Relaxed structures: Mg3ZnO4

One point defect at a time was put into strained Mg3ZnO4: O vacancy (site 1 of 4); O vacancy (site 2 of 4); Cu interstitial. The perfect cell has 32 atoms. Its lattice was held, and the atoms relaxed.

Mg3ZnO4 (Pmm2), under +0.75% of biaxial strain in the (010) plane ({0001} on the underlying hexagonal axes), relaxed in PBEsol (VASP):
{"group": "Pmm2", "cell": {"a": 3.518, "b": 4.208, "c": 6.07}, "sites": [["Mg", "1a", 0, 0, 0.1681], ["Mg", "1b", 0, 0.5, 0.8316], ["Mg", "1c", 0.5, 0, 0.6657], ["O", "1a", 0, 0, 0.8326], ["O", "1b", 0, 0.5, 0.1644], ["O", "1c", 0.5, 0, 0.3332], ["O", "1d", 0.5, 0.5, 0.6698], ["Zn", "1d", 0.5, 0.5, 0.3346]]}

A neutral O vacancy (site 1 of 4) in Mg3ZnO4 (Pmm2), under +0.75% of biaxial strain in the (010) plane ({0001} on the underlying hexagonal axes), 32-atom cell, relaxed in PBEsol (VASP):
{"group": "Fmm2", "cell": {"a": 8.416, "b": 14.071, "c": 12.139}, "sites": [["Mg", "4a", 0, 0, 0.0441], ["Mg", "4a", 0, 0, 0.5385], ["Mg", "8c", 0, 0.123, 0.2895], ["Mg", "8c", 0, 0.1283, 0.7932], ["Mg", "8c", 0, 0.2495, 0.5425], ["Mg", "16e", 0.2498, 0.1252, 0.9594], ["O", "4a", 0, 0, 0.2082], ["O", "8b", 0.25, 0.25, 0.0401], ["O", "8c", 0, 0.1252, 0.4572], ["O", "8c", 0, 0.1252, 0.9601], ["O", "8c", 0, 0.2486, 0.2087], ["O", "8d", 0.2481, 0, 0.5401], ["O", "16e", 0.2475, 0.125, 0.7927], ["Zn", "8b", 0.25, 0.25, 0.2071], ["Zn", "8d", 0.2353, 0, 0.7077]]}

A neutral O vacancy (site 2 of 4) in Mg3ZnO4 (Pmm2), under +0.75% of biaxial strain in the (010) plane ({0001} on the underlying hexagonal axes), 32-atom cell, relaxed in PBEsol (VASP):
{"group": "Fmm2", "cell": {"a": 8.416, "b": 14.071, "c": 12.139}, "sites": [["Mg", "4a", 0, 0, 0.3359], ["Mg", "4a", 0, 0, 0.8376], ["Mg", "8b", 0.25, 0.25, 0.1647], ["Mg", "8c", 0, 0.2498, 0.8329], ["Mg", "8d", 0.2372, 0, 0.1645], ["Mg", "16e", 0.2489, 0.1257, 0.417], ["O", "4a", 0, 0, 0.1692], ["O", "8b", 0.25, 0.25, 0.3331], ["O", "8c", 0, 0.1244, 0.4159], ["O", "8c", 0, 0.1253, 0.9151], ["O", "8c", 0, 0.2452, 0.6659], ["O", "8d", 0.2458, 0, 0.8308], ["O", "16e", 0.2475, 0.1239, 0.0835], ["Zn", "8c", 0, 0.1081, 0.5886], ["Zn", "8c", 0, 0.1292, 0.0824]]}

A neutral Cu interstitial in Mg3ZnO4 (Pmm2), under +0.75% of biaxial strain in the (010) plane ({0001} on the underlying hexagonal axes), 32-atom cell, relaxed in PBEsol (VASP):
33
Lattice="-6.0697 0 4.2081 -6.0697 0 -4.2081 0 -7.0355 -4.2081" pbc="T T T"
O -8.093 -5.23 -4.277
Mg -10.121 -5.299 -4.244
Mg -4.052 -5.299 -4.235
O -2.023 -5.23 -4.202
Mg -7.01 -3.518 -4.24
O -4.992 -3.518 -4.24
O -10.143 -5.295 -2.136
Zn -8.145 -5.261 -2.136
O -4.142 -5.344 -2.136
Zn -1.89 -5.034 -2.136
O -6.953 -3.642 -2.136
Mg -11.041 -3.51 -2.136
Mg -4.971 -3.526 -2.136
O -0.883 -3.393 -2.136
Zn -7.959 -2.001 -2.136
Zn -2.075 -1.775 -2.136
O -10.212 -1.692 -2.136
O -4.074 -1.741 -2.136
Cu -9.054 0 -2.134
O -7.032 0 -2.136
Mg -5.055 0 -2.136
O -8.093 -1.805 -0.069
Mg -7.152 0 -0.063
Mg -7.01 -3.518 -0.032
O -4.992 -3.518 -0.032
O -2.023 -1.805 0.006
Mg -10.121 -1.737 -0.036
Mg -4.052 -1.737 -0.027
O -11.194 0 -0.039
O -5.124 0 -0.025
Mg -1.082 0 -0.001
O -7.244 0 2.072
Mg -5.328 0 2.072
